Crystal record: TbLaTe6 (Amm2)

The starting structure is that of LaTe3 (Cmcm), with 1/2 of the La replaced by Tb in one ordered arrangement.

Method
Structure relaxed by PBE+D3(BJ) in a DFT program. Also run on that structure: r2SCAN.

Computing times, on virtual CPUs of a shared Intel Xeon (Granite Rapids) server
Method | k-points | One run
PBE+D3(BJ) | 8×9×8 | 2.9 min on 16 CPUs
r2SCAN | 8×9×8 | 4.5 min on 8 CPUs
One run is the wall time to compute the 8-atom cell from scratch, at fixed geometry with those k-points, plus any analysis of its bands, orbitals and charges, which differs between methods.

The density of states is a broadened average over interpolated bands, and can be 20% or more from the value at the Fermi level itself. PBE+D3(BJ): Without U the 4f levels lie too near the Fermi level. r2SCAN: Without U the 4f levels lie too near the Fermi level. Bulk TbLaTe6 was computed with parallel spins. At its relaxed geometry under PBE+D3(BJ), one antiparallel start ends about 20 meV per magnetic atom lower, so the moment, gap and stability given are not the ground state's.

Structure
The crystal is orthorhombic (Amm2). Its primitive cell in extended XYZ format, in Å:
8
Lattice="0 -4.3478 0 4.3229 0 0 0 2.1739 12.8288" pbc="T T T"
Te 2.161 0 1.745
Te 0 -2.174 11.006
Te 2.161 0 10.99
Te 0 -2.174 1.755
Te 2.161 -2.174 5.323
Te 0 0 7.653
La 0 0 4.335
Tb 2.161 -2.174 8.506

Properties
Method | Formation energy (eV/atom) | Spin moment per atom (μB) | Volume per atom (Å³) | Density of states at E_F (states/eV per atom)
PBE+D3(BJ) | −1.040 | 0.75 | 30.14 | 0.64
r2SCAN | n/a | 0.75 | n/a | 0.23

It has no band gap in PBE+D3(BJ), and the states at the Fermi level are mainly Tb f and Te p.